Relaxed structures: Cd2SSe

The amount of As in Cd2SSe was varied, by putting it in place of one S atom in cells of 32 and 16 atoms. In each cell the atoms and the lattice relaxed.

Cd2SSe (R-3m), relaxed in PBE (VASP):
{"group": "R-3m", "cell": {"a": 3.972, "c": 39.016}, "sites": [["Cd", "3a", 0, 0, 0], ["Cd", "3b", 0, 0, 0.5], ["Cd", "6c", 0, 0, 0.2534], ["S", "6c", 0, 0, 0.3733], ["Se", "6c", 0, 0, 0.1234]]}

As substituting for S in Cd2SSe (R-3m), 12.5% As, relaxed in PBE (VASP) (doubtful: the cells may differ in a second way, such as a distortion that only some of them made, so their differences needn't come from the stated change):
32
Lattice="3.9691 6.8972 -0.0026 -3.9822 6.9047 -0.0041 -0.002 4.5943 13.183" pbc="T T T"
Cd -1.991 3.471 0.006
Cd 1.986 3.48 0
Cd 0.028 6.887 -0.004
S 0.037 9.219 1.394
S 0.077 2.25 1.454
S -1.944 5.897 1.55
As 2.021 5.766 1.798
Cd -2.014 8.045 3.122
Cd -0.007 4.594 3.156
Cd 1.969 8.081 3.159
Cd 0.014 11.474 3.161
Se 1.989 10.355 4.637
Se -2.001 10.211 4.866
Se -0.056 6.968 4.985
Se 0.005 13.822 5.053
Cd 1.983 5.736 6.535
Cd -1.992 5.784 6.629
Cd -3.952 9.185 6.627
Cd -0.046 9.175 6.63
Se 0.028 4.605 8.122
Se -0.001 11.453 8.186
Se 1.992 8.151 8.328
Se -1.992 8.043 8.526
Cd -0.003 6.904 10.039
Cd -1.988 10.348 10.031
Cd 1.99 10.346 9.999
Cd -0.035 13.789 10.037
S -2.046 12.624 11.394
S 1.914 12.506 11.513
S -0.069 16.128 11.621
S -0.091 9.154 11.688
Cd -0.001 4.589 13.163

As substituting for S in Cd2SSe (R-3m), 25% As, relaxed in PBE (VASP):
16
Lattice="-1.9821 3.4331 0 1.9821 3.4331 0 0 -2.2888 -26.4644" pbc="T T T"
As 0 0 -24.865
Cd 0 2.289 -23.12
Se 0 4.578 -21.413
Cd 0 0 -19.702
Se 0 2.289 -18.031
Cd 0 4.578 -16.324
S 0 0 -14.775
Cd 0 2.289 -13.201
S 0 4.578 -11.647
Cd 0 0 -10.079
Se 0 2.289 -8.387
Cd 0 4.578 -6.7
Se 0 0 -4.999
Cd 0 2.289 -3.32
S 0 4.578 -1.748
Cd 0 0 -0.171
